Relaxed structures: Cu3PS4

One point defect at a time was put into Cu3PS4: Cu-on-P antisite; P interstitial. The perfect cell has 32 atoms. Its lattice was held, and the atoms relaxed.

Cu3PS4 (Pmn21), relaxed in PBE (GPAW):
{"group": "Pmn2_1", "cell": {"a": 7.311, "b": 6.37, "c": 6.103}, "sites": [["Cu", "2a", 0, 0.6509, 0.0963], ["Cu", "4b", 0.2468, 0.8246, 0.5883], ["P", "2a", 0, 0.3255, 0.5983], ["S", "2a", 0, 0.3209, 0.253], ["S", "2a", 0, 0.6353, 0.7185], ["S", "4b", 0.2373, 0.1679, 0.7133]]}

A neutral Cu-on-P antisite in Cu3PS4 (Pmn21), 32-atom cell, relaxed in PBE (GPAW):
32
Lattice="0 6.3699 6.1033 0 -6.3699 6.1033 7.311 0 6.1033" pbc="T T T"
P 0 -2.107 2.5
S 0 -2.066 4.621
S 0 4.35 4.685
S 1.9 1.112 4.778
Cu 0 -4.218 5.526
P 3.656 2.088 5.483
Cu 1.883 -1.069 5.563
Cu 0 2.294 5.584
S 3.621 -4.296 7.611
S 3.69 2.074 7.611
S 0 -4.144 7.761
S 1.852 -1.037 7.802
S 5.567 -1.104 7.898
S 0 2.267 7.895
S 1.744 5.265 7.898
Cu 3.636 -2.188 8.542
Cu 3.675 4.182 8.542
Cu 1.756 -5.269 8.57
Cu 0 -2.052 8.561
Cu 1.877 1.072 8.579
Cu 5.555 1.101 8.57
S 3.638 -2.301 10.848
S 3.673 4.069 10.848
S 5.366 -5.328 10.878
S 1.945 1.042 10.878
S 5.411 1.112 10.881
P 3.655 2.088 11.587
Cu 1.82 -1.135 11.714
Cu 5.428 -1.069 11.666
Cu 5.491 5.235 11.714
S 5.459 -1.037 13.906
Cu 5.434 1.072 14.682

A neutral P interstitial in Cu3PS4 (Pmn21), 32-atom cell, spin-polarized, relaxed in PBE (GPAW):
33
Lattice="0 6.3699 6.1033 0 -6.3699 6.1033 7.311 0 6.1033" pbc="T T T"
P 0.012 -2.007 2.447
Cu 1.821 1.127 2.624
P 4.359 0.572 4.339
S 0.069 4.245 4.57
S 1.582 1.075 4.911
P 3.354 2.078 5.516
Cu 0.316 -3.793 5.637
Cu 1.861 -1.156 5.617
S 3.706 -4.366 7.622
S 3.654 2.093 7.609
S 0.079 2.395 7.814
S 0.057 -4.035 7.853
S 1.762 -1.057 7.895
S 5.552 -1.061 7.862
S 1.75 5.353 7.861
Cu 3.645 -2.264 8.575
P 0.034 -2.078 8.59
Cu 1.862 1.129 8.631
Cu 5.522 1.136 8.555
Cu 3.656 4.174 8.588
S 7.284 -1.875 10.643
S 6.393 -5.441 10.818
S 3.602 -2.33 10.87
S 5.345 1.033 10.866
S 1.978 1.1 10.913
S 3.687 4.036 10.898
P 3.677 2.055 11.609
Cu 1.861 -1.071 11.686
Cu 5.379 -1.145 11.687
Cu 7.084 2.241 11.679
Cu 5.531 5.242 11.688
S 5.609 -1.107 13.944
Cu 5.664 1.139 14.671
